Computed properties of Mg2Pt4B (Cmmm)

The starting structure is a calculated one from the Open Quantum Materials Database.

Structure relaxed by r2SCAN in our DFT code. Relaxed separately: PBEsol (our DFT code) and the machine-learned potential PET-OMAD-S.

Computing times, on virtual CPUs of a shared AMD EPYC server
Method | k-points | One run
r2SCAN (our DFT code) | 9×9×9 | 69 s on 1 CPU
r2SCAN (VASP) | 9×9×9 | not given
PBEsol (our DFT code) | 9×9×9 | 47 s on 1 CPU
MS-PBEl (VASP) | 9×9×9 | not given
r2SCAN+SOC (our DFT code) | 9×9×9 | 84 s on 4 CPUs
HSE06 (our DFT code) | 7×7×7 | 54 s on 6 CPUs
HSE03 (our DFT code) | 7×7×7 | 40 s on 6 CPUs
PET-OMAD-S | n/a | under 1 s on 1 CPU
One run is the wall time to compute the 7-atom cell from scratch, at fixed geometry with those k-points, plus any analysis of its bands, orbitals and charges, which differs between methods.

A machine-learned potential finds that this structure, once disturbed, distorts and gains at least 7 meV per atom. The density of states is a broadened average over interpolated bands, and can be 20% or more from the value at the Fermi level itself. The k-mesh alone can make changes of about 3% in the density of states, so its trend here is hardly resolved.

Method | Formation energy (eV/atom) | Volume per atom (Å³) | Density of states at E_F (states/eV per atom) | Highest phonon at Γ (cm⁻¹)
r2SCAN | −0.642 | 14.92 | 0.29 | n/a
PBEsol | −0.595 | 14.76 | 0.30 | 575
PET-OMAD-S | −0.592 | 14.74 | n/a | 576

It has no band gap in r2SCAN. It has none in HSE06 or HSE03 either.

At 0 K, PBEsol finds it unstable against strain.

Orthorhombic, Cmmm (No. 65), with a = 4.171 Å, b = 11.896 Å, c = 4.210 Å
B 2d (0, 0, 1/2)
Mg 4i (0, 0.3414, 0)
Pt 2a (0, 0, 0), 2c (0, 1/2, 1/2), 4j (0, 0.1758, 1/2)